Tetragonal Ba2Sr2Ca4Si3Ge from first principles

This crystal was modelled from BaSrMg2Si2 (P4mm) by replacing 25% of the Si by Ge in an ordered pattern, then replacing Mg by Ca.

The geometry is from r2SCAN (our DFT code, 500 eV cutoff) under symmetry constraints. Values from the hybrid HSE06 (our DFT code), PBEsol (our DFT code) and the machine-learned potential PET-OMAD-S follow a separate relaxation.

Computing times, on virtual CPUs of a shared AMD EPYC server
Method | k-points | One run
r2SCAN (our DFT code) | 5×5×5 | 95 s on 1 CPU
PBEsol (our DFT code) | 5×5×5 | 58 s on 1 CPU
r2SCAN+SOC (our DFT code) | 5×5×5 | 1.7 min on 2 CPUs
HSE06 (our DFT code) | 5×5×5 | 58 s on 8 CPUs
PET-OMAD-S | n/a | under 1 s on 1 CPU
One run is the wall time to compute the 12-atom cell from scratch, at fixed geometry with those k-points, plus any analysis of its bands, orbitals and charges, which differs between methods.

Band gap (eV): r2SCAN gives 0.50, HSE06 gives 0.73, PBEsol gives 0.11
Formation energy (eV/atom): r2SCAN gives −0.559, HSE06 gives −0.492, PBEsol gives −0.479, PET-OMAD-S gives −0.476
Volume per atom (Å³): r2SCAN gives 32.69, HSE06 gives 32.84, PBEsol gives 31.43, PET-OMAD-S gives 31.53
Bulk modulus (GPa): PBEsol gives 33, PET-OMAD-S gives 31
Harmonic-mean electron mass (m_e): r2SCAN gives 0.192
Harmonic-mean hole mass (m_e): r2SCAN gives 0.37, HSE06 gives 0.42
Shear modulus (GPa): PBEsol gives 18, PET-OMAD-S gives 17

In r2SCAN the gap is direct. GAM in the program VASP disagrees on the formation energy, giving 0.009 eV/atom.

At 0 K, r2SCAN finds no imaginary vibration at the zone centre.

The crystal is tetragonal (I4mm). Its primitive cell in extended XYZ format, in Å:
12
Lattice="-5.0104 5.0104 0 -5.0104 -5.0104 0 5.0104 0 7.8124" pbc="T T T"
Ca 2.507 0 5.133
Ca -2.507 0 5.133
Ca 0 2.507 5.133
Ca 0 -2.507 5.133
Ge 0 0 3.41
Si -5.01 0 3.418
Si -2.505 -2.505 6.886
Si -2.505 2.505 6.886
Sr -2.505 -2.505 2.285
Sr -2.505 2.505 2.285
Ba 0 0 0.163
Ba -5.01 0 0.167